Relaxed structures: NbMoS2Se2

In NbMoS2Se2, one Mo atom in 4 was replaced by Fe, Sb or Bi. All runs used one cell of 24 atoms, in which the atoms and the lattice relaxed.

Fe substituting for Mo in NbMoS2Se2 (P-6m2), 1 in 4, spin-polarized, relaxed in PBE+D3(BJ) (VASP):
{"group": "P-6m2", "cell": {"a": 6.567, "c": 12.1}, "sites": [["Fe", "1a", 0, 0, 0], ["Mo", "3j", 0.0044, 0.5022, 0], ["Nb", "1d", "1/3", "2/3", 0.5], ["Nb", "3k", 0.3347, 0.1674, 0.5], ["S", "2g", 0, 0, 0.3715], ["S", "6n", 0.5001, 0.0001, 0.37], ["Se", "2h", "1/3", "2/3", 0.1402], ["Se", "6n", 0.3201, 0.1601, 0.1331]]}

Sb substituting for Mo in NbMoS2Se2 (P-6m2), 1 in 4, relaxed in PBE+D3(BJ) (VASP):
{"group": "P-6m2", "cell": {"a": 6.732, "c": 12.094}, "sites": [["Mo", "3j", 0.5036, 0.0072, 0], ["Nb", "1d", "1/3", "2/3", 0.5], ["Nb", "3k", 0.3311, 0.1656, 0.5], ["S", "2g", 0, 0, 0.3718], ["S", "6n", 0.5001, 0.0001, 0.3729], ["Sb", "1a", 0, 0, 0], ["Se", "2h", "1/3", "2/3", 0.1337], ["Se", "6n", 0.3553, 0.1777, 0.1421]]}

Bi substituting for Mo in NbMoS2Se2 (P-6m2), 1 in 4, relaxed in PBE+D3(BJ) (VASP):
{"group": "P-6m2", "cell": {"a": 6.745, "c": 12.118}, "sites": [["Bi", "1a", 0, 0, 0], ["Mo", "3j", 0.5049, 0.0099, 0], ["Nb", "1d", "1/3", "2/3", 0.5], ["Nb", "3k", 0.3255, 0.1628, 0.5], ["S", "2g", 0, 0, 0.3701], ["S", "6n", 0.5005, 0.001, 0.3741], ["Se", "2h", "1/3", "2/3", 0.1325], ["Se", "6n", 0.3674, 0.1837, 0.1462]]}
